Relaxed structures from a DFT study of H on As's site in GaAs (F-43m)

They can include metastable forms and reference structures, such as a clean host or a free molecule. Learned potentials proposed many of the starting structures, and made any amorphous part.

A periodic cell (As26Ga27H, charge +2), relaxed in r2SCAN:
54
Lattice="-8.502 0 8.502 0 8.502 8.502 -8.502 8.502 0" pbc="T T T"
Ga -2.825 0.027 2.837
Ga -2.801 5.618 2.866
Ga -5.367 8.206 3.131
As -9.846 9.921 4.201
As -4.243 4.213 4.255
As -7.099 7.034 4.29
Ga -8.476 2.849 5.646
Ga -0.024 5.628 5.644
Ga -5.668 0.036 5.687
Ga -5.628 5.619 5.704
Ga -11.324 5.696 5.676
Ga -8.482 8.527 5.682
Ga -2.829 8.475 5.662
Ga -11.344 11.328 5.698
Ga -5.672 11.336 5.709
As -7.109 4.258 7.105
As -9.933 7.137 7.076
As -4.245 7.08 7.092
As -7.065 9.911 7.103
As -9.905 12.723 7.096
As -12.838 9.936 7.192
Ga -0.284 8.216 8.217
Ga -2.849 5.632 8.478
Ga -8.508 5.73 8.474
Ga -11.334 8.535 8.518
Ga -5.664 8.49 8.515
Ga -8.498 11.309 8.51
Ga -2.865 11.33 8.515
Ga -5.686 14.116 8.527
Ga -5.782 2.913 8.642
H -15.476 10.845 9.828
As -9.905 4.258 9.861
As -12.718 7.029 9.895
As -7.076 7.086 9.927
As -9.908 9.914 9.938
As -4.248 9.907 9.921
As -7.078 12.708 9.928
As -12.751 12.771 9.964
As -9.931 15.541 9.957
Ga -8.464 2.972 11.318
Ga -8.488 8.496 11.335
Ga -5.662 11.305 11.346
Ga -11.299 11.353 11.324
Ga -8.47 14.12 11.326
Ga -5.62 5.741 11.361
As -9.907 7.075 12.747
As -7.087 9.911 12.759
As -12.726 9.968 12.774
As -15.515 12.772 12.754
As -9.916 12.769 12.767
As -12.723 15.645 12.792
As -9.936 9.964 15.562
As -12.739 12.768 15.586
As -15.556 15.535 15.568

A periodic cell (As26Ga27H), relaxed in r2SCAN:
54
Lattice="-8.502 0 8.502 0 8.502 8.502 -8.502 8.502 0" pbc="T T T"
Ga -8.515 5.733 2.814
Ga -2.837 5.685 2.85
Ga -5.641 8.495 2.898
Ga -0.189 3.009 2.969
As -4.247 4.248 4.256
As -7.059 7.063 4.284
As -9.932 9.884 4.267
Ga -2.835 2.873 5.702
Ga -5.647 5.667 5.689
Ga -8.47 8.485 5.684
Ga -2.807 8.497 5.695
Ga -5.649 11.309 5.673
As -7.143 4.255 7.038
As -9.947 7.092 7.063
As -4.235 7.08 7.107
As -12.775 9.886 7.073
As -7.084 9.924 7.099
As -9.9 12.774 7.111
Ga -5.834 2.745 8.412
Ga -14.172 5.713 8.488
Ga -8.512 5.69 8.472
Ga -11.342 8.497 8.516
Ga -5.665 8.501 8.505
Ga -8.489 11.35 8.524
Ga -11.289 14.217 8.538
Ga -8.176 0.467 8.627
As -9.956 4.265 9.862
As -12.746 7.087 9.943
As -7.099 7.084 9.907
As -9.925 9.926 9.916
As -4.257 9.936 9.909
As -12.839 12.665 9.86
As -7.082 12.795 9.919
As -9.789 15.741 9.863
H -15.086 9.38 10.489
Ga -5.675 5.641 11.283
Ga -8.504 8.512 11.331
Ga -2.824 8.492 11.28
Ga -11.378 11.329 11.32
Ga -5.682 11.354 11.323
As -7.091 9.934 12.742
As -9.948 12.782 12.687
As -12.754 15.572 12.687
As -9.903 7.085 12.761
As -12.721 9.893 12.786
As -15.564 12.753 12.766
Ga -5.665 8.475 14.117
Ga -8.573 11.349 14.114
Ga -11.354 14.17 14.132
Ga -16.987 14.23 14.226
As -9.9 9.915 15.58
As -12.771 12.779 15.572
As -15.579 15.687 15.632
Ga -11.359 11.317 16.939

A periodic cell (As26Ga27H, charge -2), relaxed in r2SCAN:
54
Lattice="-8.502 0 8.502 0 8.502 8.502 -8.502 8.502 0" pbc="T T T"
Ga -5.654 2.834 2.821
Ga -11.255 8.524 2.847
Ga -8.515 5.669 2.857
As -9.744 9.987 4.096
As -4.235 4.272 4.215
As -7.105 7.114 4.239
Ga -2.83 2.804 5.601
Ga -5.661 5.72 5.61
Ga -8.545 8.51 5.642
Ga -8.48 2.852 5.702
Ga -11.32 5.684 5.709
Ga -14.167 8.513 5.709
As -9.923 12.714 7.044
As -7.092 4.351 7.058
As -4.234 7.103 7.069
As -9.959 7.154 7.128
As -7.071 9.926 7.064
As -12.898 10.008 7.195
Ga -2.862 5.627 8.469
Ga -14.132 5.706 8.521
Ga -8.556 5.689 8.516
Ga -11.445 8.535 8.529
Ga -5.652 8.526 8.504
Ga -8.497 11.325 8.498
Ga -8.438 16.892 8.494
Ga -11.205 2.879 8.578
Ga -6.03 2.918 8.737
H -15.853 8.863 9.584
As -7.061 7.093 9.924
As -9.947 9.931 9.925
As -4.199 9.927 9.92
As -12.778 12.749 9.925
As -7.084 12.761 9.915
As -9.952 15.527 9.889
As -9.735 4.18 10.042
As -12.881 7.213 9.998
Ga -16.179 11.059 10.898
Ga -11.34 5.691 11.243
Ga -14.559 8.858 11.243
Ga -8.501 8.509 11.328
Ga -11.376 11.331 11.381
Ga -14.107 14.216 11.383
As -9.928 7.081 12.733
As -15.507 12.705 12.698
As -12.755 9.871 12.775
As -7.078 9.926 12.758
As -9.927 12.745 12.778
As -12.698 15.648 12.788
Ga -8.504 5.59 14.062
Ga -11.28 8.552 14.192
Ga -14.086 11.362 14.189
As -15.595 15.483 15.501
As -9.83 9.899 15.657
As -12.687 12.749 15.658

A periodic cell (As26Ga27H, charge -4), relaxed in r2SCAN:
54
Lattice="-8.502 0 8.502 0 8.502 8.502 -8.502 8.502 0" pbc="T T T"
Ga -5.678 2.843 2.836
As -4.25 4.298 4.228
As -7.114 7.106 4.231
As -9.864 9.918 4.181
Ga -2.747 2.858 5.569
Ga -5.725 5.696 5.656
Ga -8.566 8.441 5.657
As -12.641 9.93 6.974
As -7.074 4.204 7.107
As -9.928 7.013 7.123
As -4.256 7.103 7.071
As -7.115 9.906 7.061
As -9.904 12.8 7.074
Ga -14.085 11.268 8.427
Ga -11.251 2.822 8.516
Ga -14.146 5.725 8.48
Ga -2.838 5.7 8.536
Ga -11.38 8.444 8.506
Ga -5.683 8.504 8.504
Ga -8.512 11.346 8.502
Ga -8.537 5.564 8.561
Ga -16.648 8.857 9.054
H -14.714 10.027 9.201
As -7.095 7.052 9.929
As -9.944 9.905 9.918
As -4.239 9.904 9.941
As -12.766 12.721 9.91
As -7.101 12.788 9.928
As -9.92 15.604 9.941
As -9.854 4.152 10.042
As -12.859 7.188 9.972
Ga -14.751 8.879 10.95
Ga -16.646 10.865 10.991
Ga -11.348 5.722 11.234
Ga -8.527 8.481 11.359
Ga -11.427 11.261 11.385
Ga -14.223 14.079 11.373
Ga -8.575 14.166 11.4
Ga -11.342 16.944 11.392
As -12.918 9.789 12.648
As -15.698 12.675 12.697
As -9.955 7.094 12.782
As -7.085 9.904 12.778
As -9.948 12.66 12.789
As -12.784 15.517 12.772
Ga -14.181 11.33 14.085
Ga -11.35 8.641 14.163
Ga -11.367 14.094 14.207
Ga -16.914 14.232 14.179
Ga -14.17 16.952 14.212
Ga -8.552 11.254 14.266
As -12.781 12.675 15.621
As -9.83 9.778 15.743
As -15.633 15.69 15.688

A periodic cell (As26Ga27H, charge -3, atomic moments summing to 0.6 μB), relaxed in r2SCAN:
54
Lattice="-8.502 0 8.502 0 8.502 8.502 -8.502 8.502 0" pbc="T T T"
Ga -8.548 5.661 2.905
As -4.269 4.269 4.23
As -9.92 9.853 4.222
As -7.085 7.078 4.257
Ga -2.782 2.858 5.596
Ga -5.729 5.647 5.685
Ga -8.549 8.405 5.672
As -4.254 7.094 7.048
As -12.683 9.922 7.014
As -7.116 9.895 7.049
As -9.884 12.789 7.049
As -7.065 4.162 7.149
As -9.943 7.003 7.125
Ga -8.535 5.56 8.546
Ga -14.171 5.709 8.465
Ga -2.751 5.774 8.49
Ga -11.379 8.448 8.509
Ga -5.688 8.487 8.483
Ga -14.019 11.334 8.518
Ga -8.506 11.336 8.49
Ga -16.717 8.901 9.039
H -14.456 10.313 9.665
As -7.1 7.046 9.911
As -12.868 7.163 9.948
As -9.941 9.908 9.906
As -4.26 9.891 9.922
As -12.648 12.828 9.891
As -7.106 12.777 9.919
As -9.916 4.15 9.98
As -9.864 15.645 9.954
Ga -14.685 8.825 10.979
Ga -16.861 10.874 11.015
Ga -11.378 5.704 11.26
Ga -8.525 8.478 11.333
Ga -5.692 11.328 11.324
Ga -14.192 14.089 11.328
Ga -11.396 11.293 11.366
Ga -11.38 16.926 11.368
As -12.888 9.809 12.622
As -15.671 12.615 12.61
As -9.953 7.079 12.748
As -7.098 9.898 12.766
As -9.928 12.671 12.794
As -12.808 15.518 12.781
Ga -11.367 8.604 14.128
Ga -14.186 11.303 14.067
Ga -16.928 14.199 14.125
Ga -11.369 14.094 14.192
Ga -14.193 16.966 14.211
Ga -8.547 11.246 14.265
As -12.81 12.682 15.584
As -9.871 9.773 15.698
As -15.653 15.684 15.68
Ga -11.307 11.302 16.969

A periodic cell (As26Ga27H, charge -1, atomic moments summing to 0.5 μB), relaxed in r2SCAN:
54
Lattice="-8.502 0 8.502 0 8.502 8.502 -8.502 8.502 0" pbc="T T T"
Ga -5.817 8.481 2.676
Ga -5.656 2.831 2.826
Ga -11.272 8.529 2.823
As -9.769 9.998 4.097
As -4.239 4.249 4.247
As -7.095 7.052 4.247
Ga -8.501 8.529 5.606
Ga -8.5 2.833 5.704
Ga -5.65 5.68 5.667
Ga -14.155 8.528 5.705
Ga -11.333 11.328 5.66
As -9.951 7.16 7.04
As -7.104 4.298 7.093
As -4.232 7.105 7.069
As -7.074 9.928 7.054
As -9.912 12.746 7.071
As -12.897 10 7.218
Ga -8.53 5.753 8.45
Ga -11.276 2.826 8.486
Ga -2.834 5.671 8.48
Ga -11.386 8.535 8.483
Ga -5.655 8.524 8.487
Ga -8.493 11.33 8.49
Ga -16.825 8.498 8.645
Ga -6.039 2.878 8.837
As -9.89 4.299 9.882
As -12.741 7.058 9.893
As -7.075 7.12 9.909
H -15.564 8.741 9.929
As -9.931 9.93 9.909
As -4.222 9.928 9.909
As -7.076 12.743 9.909
As -12.778 12.788 9.929
As -9.904 15.56 9.921
Ga -8.176 2.903 11.005
Ga -11.323 5.681 11.339
Ga -8.494 8.53 11.327
Ga -11.38 11.333 11.328
Ga -5.62 5.749 11.359
Ga -8.517 14.133 11.351
As -9.912 7.107 12.748
As -12.821 9.86 12.667
As -15.548 12.798 12.724
As -7.074 9.931 12.762
As -9.934 12.715 12.762
As -12.705 15.662 12.774
Ga -14.152 11.331 14.115
Ga -8.505 5.677 14.153
Ga -11.325 8.556 14.158
Ga -11.328 14.173 14.156
As -12.718 12.717 15.559
As -15.557 15.556 15.576
As -9.829 9.857 15.654
Ga -14.135 14.133 16.974

A periodic cell (As26Ga27H, charge +1, atomic moments summing to 0.5 μB), relaxed in r2SCAN:
54
Lattice="-8.502 0 8.502 0 8.502 8.502 -8.502 8.502 0" pbc="T T T"
Ga -5.671 2.844 2.825
Ga -0.226 3.111 3.056
As -4.258 4.268 4.237
As -7.12 7.088 4.228
As -9.928 9.9 4.262
Ga -5.652 5.72 5.632
Ga -2.828 2.892 5.662
Ga -8.485 8.497 5.685
Ga -5.644 11.293 5.66
As -7.13 4.298 7.041
As -9.933 7.093 7.073
As -4.248 7.101 7.085
As -12.733 9.905 7.067
As -7.083 9.924 7.088
As -9.903 12.768 7.096
Ga -5.448 3.108 8.267
Ga -8.495 5.723 8.503
Ga -2.799 5.718 8.487
Ga -11.319 8.504 8.517
Ga -5.66 8.517 8.499
Ga -8.493 11.342 8.506
Ga -2.821 11.298 8.48
Ga -16.848 8.533 8.653
As -9.954 4.298 9.869
As -12.775 7.096 9.884
As -7.08 7.114 9.918
H -15.571 9.066 9.943
As -9.912 9.927 9.918
As -4.25 9.93 9.919
As -7.083 12.758 9.917
As -12.716 12.786 9.962
As -9.888 15.598 9.953
Ga -14.322 8.512 11.192
Ga -11.365 5.725 11.349
Ga -5.67 5.718 11.329
Ga -8.499 8.519 11.338
Ga -2.851 8.5 11.318
Ga -11.345 11.291 11.355
Ga -8.522 14.131 11.355
As -12.816 9.866 12.688
As -7.08 9.931 12.749
As -9.911 7.105 12.752
As -9.934 12.72 12.767
As -15.536 12.792 12.791
As -12.742 15.595 12.763
Ga -8.511 5.721 14.203
Ga -11.333 8.521 14.169
Ga -5.682 8.504 14.151
Ga -8.521 11.297 14.178
Ga -11.337 14.154 14.167
As -12.736 12.723 15.572
As -15.548 15.6 15.616
As -9.852 9.869 15.651
Ga -14.147 14.136 16.984

A periodic cell (As26Ga27H, charge +2), relaxed in r2SCAN:
54
Lattice="-8.502 0 8.502 0 8.502 8.502 -8.502 8.502 0" pbc="T T T"
Ga -5.674 2.822 2.855
Ga -2.835 5.671 2.876
Ga -0.27 3.12 3.123
Ga -5.355 8.207 3.176
As -4.251 4.238 4.265
As -7.119 7.036 4.307
As -9.941 9.88 4.305
Ga -5.626 5.64 5.72
Ga -8.472 8.518 5.73
Ga -2.788 8.474 5.732
Ga -5.677 11.315 5.74
Ga -11.351 11.371 5.721
Ga -8.519 14.201 5.722
As -7.144 4.249 7.064
As -9.932 7.089 7.076
As -4.24 7.083 7.128
As -12.765 9.865 7.07
As -7.074 9.913 7.146
As -9.905 12.753 7.129
Ga -8.389 0.138 8.424
Ga -5.792 2.733 8.395
Ga -8.499 5.705 8.496
Ga -11.304 8.523 8.508
Ga -5.663 8.484 8.54
Ga -8.503 11.328 8.537
Ga -2.88 11.327 8.506
Ga -5.696 14.14 8.509
Ga -11.318 14.176 8.53
H -15.58 9.948 8.976
As -9.951 4.276 9.88
As -12.736 7.064 9.881
As -7.094 7.08 9.935
As -9.912 9.911 9.943
As -4.262 9.925 9.935
As -12.843 12.655 9.875
As -7.077 12.738 9.938
As -9.818 15.684 9.902
Ga -5.666 5.646 11.296
Ga -2.822 8.511 11.299
Ga -11.348 11.341 11.3
Ga -8.502 14.169 11.299
Ga -8.495 8.498 11.351
As -9.951 12.785 12.704
As -12.731 15.565 12.685
As -9.908 7.087 12.772
As -7.092 9.919 12.76
As -12.694 9.964 12.833
As -15.537 12.782 12.818
Ga -5.639 8.472 14.096
Ga -8.538 11.365 14.104
Ga -11.34 14.187 14.146
As -9.911 9.985 15.59
As -12.744 12.783 15.585
As -15.533 15.612 15.586

A periodic cell (As26Ga27H, charge +1, atomic moments summing to 0.5 μB), relaxed in r2SCAN:
54
Lattice="-8.502 0 8.502 0 8.502 8.502 -8.502 8.502 0" pbc="T T T"
Ga -8.486 5.686 2.839
Ga -0.192 3.034 2.976
As -4.257 4.26 4.239
As -7.073 7.105 4.248
As -9.921 9.889 4.24
Ga -2.831 2.861 5.65
Ga -5.665 5.692 5.65
Ga -8.479 8.499 5.681
Ga -5.648 11.323 5.677
As -7.135 4.269 7.057
As -9.938 7.108 7.075
As -4.247 7.085 7.087
As -12.754 9.891 7.063
As -7.085 9.934 7.086
As -9.913 12.761 7.075
Ga -5.513 3.019 8.309
Ga -14.173 5.697 8.513
Ga -8.51 5.712 8.494
Ga -2.814 5.687 8.492
Ga -11.336 8.511 8.531
Ga -5.668 8.513 8.486
Ga -8.498 11.354 8.497
As -9.962 4.291 9.867
As -12.79 7.134 9.932
As -7.091 7.108 9.904
As -9.915 9.939 9.911
As -4.264 9.936 9.901
As -12.748 12.75 9.947
As -7.089 12.775 9.91
As -9.894 15.616 9.923
H -15.151 9.5 10.454
Ga -11.372 5.717 11.332
Ga -5.687 5.699 11.311
Ga -8.512 8.515 11.322
Ga -2.858 8.512 11.299
Ga -14.211 8.579 11.337
Ga -5.675 11.357 11.315
Ga -11.326 11.316 11.357
As -9.917 7.095 12.744
As -7.094 9.938 12.724
As -9.928 12.78 12.742
As -12.758 15.597 12.733
As -12.747 9.909 12.763
As -15.556 12.756 12.751
Ga -5.7 8.51 14.126
Ga -8.527 11.329 14.133
Ga -8.508 5.692 14.167
Ga -11.339 8.503 14.165
Ga -11.347 14.186 14.161
As -9.931 9.937 15.571
As -12.768 12.784 15.58
As -15.585 15.619 15.593
Ga -8.523 8.538 16.972
Ga -11.366 11.34 16.975

A periodic cell (As26Ga27H), relaxed in r2SCAN:
54
Lattice="-8.502 0 8.502 0 8.502 8.502 -8.502 8.502 0" pbc="T T T"
Ga -5.664 8.431 2.837
Ga -0.174 3.007 2.937
As -4.234 4.226 4.218
As -9.911 9.873 4.228
As -7.058 7.02 4.257
Ga -8.461 8.462 5.646
Ga -2.823 2.853 5.666
Ga -5.635 5.637 5.656
As -7.139 4.234 6.999
As -9.941 7.072 7.024
As -12.768 9.874 7.04
As -4.226 7.062 7.064
As -7.075 9.902 7.061
As -9.89 12.758 7.074
Ga -5.848 2.719 8.38
Ga -8.5 5.678 8.432
Ga -11.338 8.477 8.475
Ga -5.651 8.482 8.467
Ga -8.483 11.326 8.483
Ga -11.283 14.2 8.498
Ga -16.657 8.919 8.594
As -9.941 4.245 9.821
As -12.837 12.652 9.814
As -9.772 15.715 9.829
As -12.731 7.051 9.899
As -7.088 7.071 9.87
As -9.922 9.906 9.876
As -4.238 9.913 9.873
As -7.07 12.764 9.882
H -15.156 9.215 10.383
Ga -5.66 5.632 11.247
Ga -2.802 8.476 11.246
Ga -11.323 5.66 11.313
Ga -8.495 8.497 11.292
Ga -11.385 11.309 11.271
Ga -5.666 11.326 11.287
Ga -8.509 14.197 11.281
As -9.946 12.747 12.647
As -9.896 7.069 12.721
As -12.749 9.864 12.711
As -7.079 9.911 12.707
As -15.552 12.748 12.733
As -12.735 15.556 12.651
Ga -11.318 8.487 14.14
Ga -5.646 8.458 14.082
Ga -14.148 11.284 14.13
Ga -8.567 11.322 14.08
Ga -11.341 14.143 14.093
Ga -8.478 5.718 14.191
As -9.886 9.877 15.542
As -12.755 12.743 15.529
As -15.554 15.659 15.597
Ga -11.337 11.288 16.9
Ga -14.153 14.174 16.951

A periodic cell (As26Ga27H), relaxed in r2SCAN:
54
Lattice="-8.502 0 8.502 0 8.502 8.502 -8.502 8.502 0" pbc="T T T"
Ga -5.691 2.86 2.842
Ga -5.713 8.458 2.829
Ga -0.153 2.968 2.874
Ga -8.537 5.699 2.85
Ga -2.845 5.686 2.864
As -4.256 4.259 4.269
As -7.094 7.065 4.291
As -9.93 9.91 4.261
Ga -2.833 2.885 5.7
Ga -5.663 5.682 5.686
Ga -8.495 8.501 5.686
Ga -2.856 8.526 5.678
Ga -5.689 11.324 5.654
As -7.166 4.287 7.051
As -9.964 7.112 7.071
As -4.263 7.099 7.108
As -12.775 9.914 7.105
As -7.105 9.937 7.1
As -9.914 12.788 7.119
Ga -5.709 2.924 8.396
Ga -14.182 5.694 8.497
Ga -8.538 5.718 8.491
Ga -2.8 5.743 8.53
Ga -11.351 8.505 8.537
Ga -5.686 8.521 8.513
Ga -8.505 11.36 8.529
Ga -16.754 8.875 8.746
As -9.98 4.285 9.863
As -12.749 7.071 9.939
As -7.116 7.109 9.92
As -9.936 9.938 9.93
As -4.276 9.945 9.926
As -12.802 12.75 9.919
As -7.099 12.789 9.937
As -9.848 15.708 9.929
H -15.224 9.112 10.326
Ga -5.7 5.691 11.326
Ga -8.524 8.523 11.35
Ga -2.861 8.513 11.328
Ga -11.389 11.324 11.343
As -12.805 9.89 12.735
As -9.969 12.764 12.734
As -12.782 15.6 12.745
As -9.928 7.099 12.773
As -7.107 9.944 12.758
As -15.602 12.767 12.751
Ga -8.504 5.745 14.236
Ga -5.693 8.513 14.166
Ga -8.583 11.329 14.159
Ga -11.372 14.176 14.157
As -9.914 9.89 15.618
As -12.795 12.766 15.566
As -15.592 15.697 15.673
Ga -11.376 11.324 16.95

A periodic cell (As26Ga27H, charge -1, atomic moments summing to 0.6 μB), relaxed in r2SCAN:
54
Lattice="-8.502 0 8.502 0 8.502 8.502 -8.502 8.502 0" pbc="T T T"
Ga -5.661 2.827 2.836
Ga -8.506 5.679 2.863
Ga -11.277 8.508 2.858
As -4.242 4.256 4.238
As -9.789 9.936 4.191
As -7.104 7.128 4.252
Ga -2.808 2.828 5.627
Ga -0.008 5.618 5.627
Ga -5.672 5.7 5.629
Ga -8.503 2.812 5.697
Ga -11.315 5.67 5.733
Ga -14.178 8.492 5.704
Ga -8.524 8.482 5.708
Ga -2.837 8.504 5.666
As -7.1 4.281 7.082
As -4.255 7.078 7.09
As -12.801 9.941 7.149
As -7.067 9.92 7.102
As -9.916 12.723 7.086
As -9.928 7.097 7.168
Ga -2.847 5.644 8.491
Ga -14.145 5.715 8.545
Ga -5.654 8.508 8.529
Ga -8.487 11.327 8.527
Ga -8.519 16.923 8.452
Ga -11.237 2.846 8.57
Ga -5.724 2.932 8.57
Ga -8.519 5.642 8.56
Ga -11.386 8.504 8.563
H -16.029 9.209 9.4
As -7.058 7.073 9.95
As -4.212 9.916 9.941
As -7.079 12.765 9.938
As -9.941 15.544 9.909
As -9.751 4.134 10.038
As -12.874 7.217 10.007
As -9.921 9.921 9.95
As -12.738 12.757 9.98
Ga -16.445 11.053 11.185
Ga -11.343 5.676 11.283
Ga -14.516 8.883 11.279
Ga -8.495 8.49 11.351
Ga -11.334 11.318 11.407
Ga -14.127 14.201 11.41
As -9.928 7.066 12.749
As -12.768 9.905 12.788
As -7.076 9.912 12.769
As -15.515 12.731 12.78
As -9.909 12.756 12.793
As -12.698 15.621 12.808
Ga -14.092 11.365 14.239
As -15.602 15.516 15.548
As -9.915 9.884 15.599
As -12.696 12.762 15.688

A periodic cell (As26Ga27H, charge -1, atomic moments summing to 0.6 μB), relaxed in r2SCAN:
54
Lattice="-8.502 0 8.502 0 8.502 8.502 -8.502 8.502 0" pbc="T T T"
Ga -5.73 8.521 2.957
As -4.272 4.244 4.23
As -9.865 9.94 4.163
As -7.1 7.022 4.304
Ga -2.85 2.84 5.646
Ga -8.534 8.496 5.645
Ga -5.666 5.636 5.697
Ga -0.012 5.668 5.657
Ga -2.799 8.499 5.712
As -7.166 4.251 7.054
As -9.99 7.119 7.064
As -4.252 7.072 7.1
As -12.872 9.935 7.086
As -7.105 9.914 7.071
As -9.94 12.75 7.078
Ga -8.573 5.688 8.463
Ga -11.424 8.531 8.484
Ga -5.687 8.502 8.496
Ga -8.524 11.331 8.493
Ga -11.34 14.167 8.532
Ga -6.105 2.635 8.563
Ga -16.665 8.861 8.569
As -12.903 12.637 9.838
As -9.827 15.698 9.833
As -9.931 4.258 9.915
As -12.837 7.14 9.936
As -7.114 7.071 9.895
As -9.969 9.921 9.901
As -4.251 9.928 9.894
As -7.112 12.774 9.898
H -15.24 9.616 10.895
Ga -16.809 11.288 11.147
Ga -5.674 5.635 11.299
Ga -11.38 5.698 11.315
Ga -8.529 8.505 11.305
Ga -2.795 8.501 11.281
Ga -11.426 11.333 11.308
Ga -5.698 11.336 11.3
Ga -8.544 14.215 11.3
As -9.933 7.082 12.742
As -7.117 9.926 12.726
As -15.584 12.741 12.737
As -9.979 12.771 12.681
As -12.748 15.591 12.673
As -12.724 9.889 12.814
Ga -5.673 8.471 14.108
Ga -8.583 11.359 14.111
Ga -11.373 14.178 14.133
Ga -14.165 11.338 14.167
As -15.608 15.62 15.545
As -9.892 9.922 15.595
As -12.77 12.774 15.587
Ga -11.327 11.352 16.969
Ga -14.206 14.212 16.972

A periodic cell (As26Ga27H, charge -2), relaxed in r2SCAN:
54
Lattice="-8.502 0 8.502 0 8.502 8.502 -8.502 8.502 0" pbc="T T T"
Ga -5.661 2.841 2.826
Ga -8.505 5.73 2.789
Ga -2.827 5.65 2.846
Ga -5.634 8.414 2.846
Ga -11.215 8.568 2.784
As -9.769 10.022 4.144
As -4.234 4.22 4.285
As -7.039 7.012 4.302
Ga -8.54 2.908 5.634
Ga -8.474 8.527 5.607
Ga -14.077 8.54 5.659
Ga -11.34 11.289 5.726
Ga -5.668 5.575 5.771
As -9.911 7.136 7.033
As -4.238 7.082 7.088
As -7.07 9.946 7.064
As -9.931 12.783 7.097
As -7.094 4.132 7.197
As -12.894 9.996 7.216
Ga -8.261 0.279 8.409
Ga -11.306 2.861 8.447
Ga -8.515 5.692 8.433
Ga -11.371 8.539 8.428
Ga -14.151 5.699 8.466
Ga -5.659 8.517 8.49
Ga -8.505 11.353 8.492
Ga -11.342 14.18 8.581
Ga -6.862 2.319 9.098
As -12.945 12.664 9.759
As -9.785 15.726 9.817
As -9.916 4.291 9.901
As -12.69 7.056 9.91
As -7.089 7.1 9.9
As -9.949 9.94 9.894
As -4.218 9.949 9.892
As -7.066 12.776 9.899
H -15.107 9.093 10.275
Ga -8.231 2.985 11.163
Ga -11.429 11.432 11.222
Ga -8.497 8.546 11.308
Ga -14.078 14.197 11.285
As -9.927 7.116 12.735
As -12.79 9.95 12.675
As -9.944 12.779 12.663
As -12.683 15.664 12.679
As -7.08 9.939 12.759
As -15.555 12.884 12.769
Ga -11.4 8.539 14.108
Ga -14.176 11.374 14.123
Ga -11.316 14.212 14.105
Ga -8.514 5.722 14.194
As -9.962 9.925 15.488
As -12.734 12.784 15.538
As -15.548 15.622 15.535

A periodic cell (As26Ga27H, charge -2), relaxed in r2SCAN:
54
Lattice="-8.502 0 8.502 0 8.502 8.502 -8.502 8.502 0" pbc="T T T"
Ga -5.801 8.544 2.744
Ga -2.803 5.622 2.841
Ga -11.28 8.512 2.83
As -9.756 9.959 4.109
As -4.249 4.215 4.269
As -7.069 7.036 4.277
Ga -8.504 8.491 5.629
Ga -5.677 5.627 5.708
Ga -14.184 8.507 5.735
Ga -11.32 11.313 5.683
As -7.124 4.229 7.122
As -9.96 7.129 7.072
As -4.256 7.08 7.081
As -7.093 9.92 7.074
As -9.92 12.753 7.098
As -12.899 9.963 7.252
Ga -8.552 5.693 8.475
Ga -11.397 8.495 8.529
Ga -5.676 8.506 8.501
Ga -8.507 11.328 8.514
Ga -11.328 14.196 8.527
Ga -16.762 8.813 8.733
Ga -14.591 11.292 8.893
As -9.875 4.21 9.908
As -7.098 7.093 9.921
As -9.946 9.92 9.931
As -4.248 9.919 9.921
As -12.807 12.77 9.917
As -7.093 12.755 9.929
As -9.876 15.631 9.893
As -12.751 7.042 9.964
H -15.451 8.811 10.078
Ga -16.538 11.261 10.898
Ga -8.52 8.501 11.348
Ga -11.4 11.345 11.334
Ga -5.685 11.32 11.34
Ga -8.537 14.183 11.344
Ga -14.142 14.216 11.382
As -12.826 9.881 12.702
As -15.601 12.776 12.72
As -9.941 7.082 12.769
As -7.102 9.915 12.777
As -9.951 12.742 12.751
As -12.731 15.655 12.784
Ga -14.186 11.353 14.129
Ga -11.375 8.548 14.152
Ga -8.559 11.324 14.198
Ga -16.989 14.196 14.192
Ga -11.355 14.171 14.171
As -9.912 9.85 15.606
As -12.765 12.743 15.583
As -15.621 15.626 15.638
Ga -11.314 11.324 16.97
Ga -14.175 14.184 16.99

A periodic cell (As26Ga27H, charge -3, atomic moments summing to 0.6 μB), relaxed in r2SCAN:
54
Lattice="-8.502 0 8.502 0 8.502 8.502 -8.502 8.502 0" pbc="T T T"
Ga -11.301 8.48 2.836
Ga -5.686 2.852 2.854
Ga -0.144 2.902 2.909
Ga -8.523 5.734 2.88
As -7.035 7.204 4.161
As -4.302 4.307 4.29
As -10.003 9.948 4.344
Ga -8.492 8.479 5.638
Ga -2.911 2.881 5.745
Ga -5.772 5.723 5.704
Ga -8.51 2.817 5.775
As -9.872 7.03 7.077
As -4.251 7.101 7.097
As -12.763 9.857 7.11
As -7.097 9.921 7.091
As -9.937 12.795 7.128
As -7.011 4.136 7.211
Ga -11.281 2.799 8.494
Ga -8.484 5.593 8.518
Ga -14.131 5.675 8.459
Ga -11.313 8.432 8.486
Ga -5.673 8.497 8.518
Ga -8.509 11.351 8.527
Ga -11.339 14.23 8.588
Ga -16.473 8.889 8.812
Ga -14.371 10.873 8.757
As -12.815 7.15 9.906
As -7.093 7.063 9.944
As -9.938 9.912 9.929
As -4.249 9.924 9.945
As -12.812 12.654 9.877
As -7.088 12.796 9.932
As -9.813 15.701 9.894
As -10.01 4.32 9.964
H -16.479 10.414 10.383
Ga -14.489 8.927 10.82
Ga -11.423 5.772 11.344
Ga -14.162 14.091 11.319
Ga -8.512 8.505 11.364
Ga -11.395 11.322 11.384
As -12.834 9.808 12.664
As -12.727 15.524 12.722
As -9.95 7.118 12.799
As -7.076 9.912 12.794
As -15.615 12.739 12.774
As -9.883 12.701 12.763
Ga -14.141 11.278 14.114
Ga -11.345 8.634 14.216
Ga -11.312 14.111 14.166
Ga -16.989 14.207 14.199
Ga -14.138 16.925 14.159
As -12.743 12.691 15.578
As -15.581 15.608 15.606
As -9.804 9.818 15.721
